Relaxed structures: Ni2AuAg

In Ni2AuAg, the spins of the Ni atoms were started parallel, alternating in sign from one plane of Ni to the next, or absent. Indices refer to the conventional cell of the ordered crystal (C2/m). On the hexagonal axes of the simpler crystal in which Ag and Au aren't told apart, (010) is of the type {11-20} and (100) is of the type {0001}. The atoms, the lattice and the sizes of the moments relaxed in each state.

Ni2AuAg (C2/m), spins ferromagnetic, relaxed in PBE (VASP):
{"group": "C2/m", "cell": {"a": 8.842, "b": 2.773, "c": 4.815, "beta": 100.33}, "sites": [["Ag", "2a", 0, 0, 0], ["Au", "2d", 0, 0.5, 0.5], ["Ni", "4i", 0.2483, 0, 0.7426]]}

Ni2AuAg (C2/m), spins alternating (001) planes, relaxed in PBE (VASP):
{"group": "C2/m", "cell": {"a": 8.832, "b": 2.773, "c": 4.81, "beta": 100.39}, "sites": [["Ag", "2a", 0, 0, 0], ["Au", "2d", 0, 0.5, 0.5], ["Ni", "4i", 0.2483, 0, 0.7436]]}

Ni2AuAg (C2/m), spins alternating (010) planes, relaxed in PBE (VASP):
{"group": "C2/m", "cell": {"a": 8.831, "b": 2.773, "c": 4.811, "beta": 100.36}, "sites": [["Ag", "2a", 0, 0, 0], ["Au", "2d", 0, 0.5, 0.5], ["Ni", "4i", 0.2483, 0, 0.7437]]}

Ni2AuAg (C2/m), spins alternating (100) planes, relaxed in PBE (VASP):
{"group": "C2/m", "cell": {"a": 8.844, "b": 2.768, "c": 4.819, "beta": 100.28}, "sites": [["Ag", "2a", 0, 0, 0], ["Au", "2d", 0, 0.5, 0.5], ["Ni", "4i", 0.2483, 0, 0.7434]]}

Ni2AuAg (C2/m), no spin, relaxed in PBE (VASP):
{"group": "C2/m", "cell": {"a": 8.833, "b": 2.767, "c": 4.817, "beta": 100.28}, "sites": [["Ag", "2a", 0, 0, 0], ["Au", "2d", 0, 0.5, 0.5], ["Ni", "4i", 0.2483, 0, 0.7437]]}
